Relaxed structures: In2PAs

One point defect at a time was put into In2PAs: As-on-P antisite; In vacancy (next to 1 As and 3 P). The perfect cell has 36 atoms. Its lattice was held, and the atoms relaxed.

A neutral As-on-P antisite in In2PAs (P3m1), 36-atom cell, relaxed in PBEsol (VASP):
{"group": "R3m", "cell": {"a": 12.664, "c": 20.813}, "sites": [["As", "3a", 0, 0, 0.9306], ["As", "9b", 0.2215, 0.4431, 0.7651], ["As", "9b", 0.2219, 0.4437, 0.4303], ["As", "9b", 0.2221, 0.111, 0.4311], ["In", "3a", 0, 0, 0.0566], ["In", "3a", 0, 0, 0.3861], ["In", "3a", 0, 0, 0.72], ["In", "9b", 0.2198, 0.4396, 0.5567], ["In", "9b", 0.222, 0.444, 0.8915], ["In", "9b", 0.2221, 0.1111, 0.5579], ["In", "18c", 0.0001, 0.3337, 0.7195], ["P", "3a", 0, 0, 0.2634], ["P", "3a", 0, 0, 0.597], ["P", "18c", 0.0008, 0.3334, 0.2636]]}

A neutral In vacancy (next to 1 As and 3 P) in In2PAs (P3m1), 36-atom cell, spin-polarized, relaxed in PBEsol (VASP):
{"group": "R3m", "cell": {"a": 12.664, "c": 20.813}, "sites": [["As", "3a", 0, 0, 0.3439], ["As", "3a", 0, 0, 0.6526], ["As", "3a", 0, 0, 0.9861], ["As", "18c", 0.0021, 0.334, 0.3197], ["In", "3a", 0, 0, 0.113], ["In", "3a", 0, 0, 0.7802], ["In", "9b", 0.1037, 0.2073, 0.2772], ["In", "9b", 0.1094, 0.5547, 0.6081], ["In", "9b", 0.1107, 0.2214, 0.6021], ["In", "18c", 0.0022, 0.3302, 0.4481], ["P", "9b", 0.1037, 0.2075, 0.4807], ["P", "9b", 0.1107, 0.5553, 0.4854], ["P", "9b", 0.1107, 0.2215, 0.1534]]}
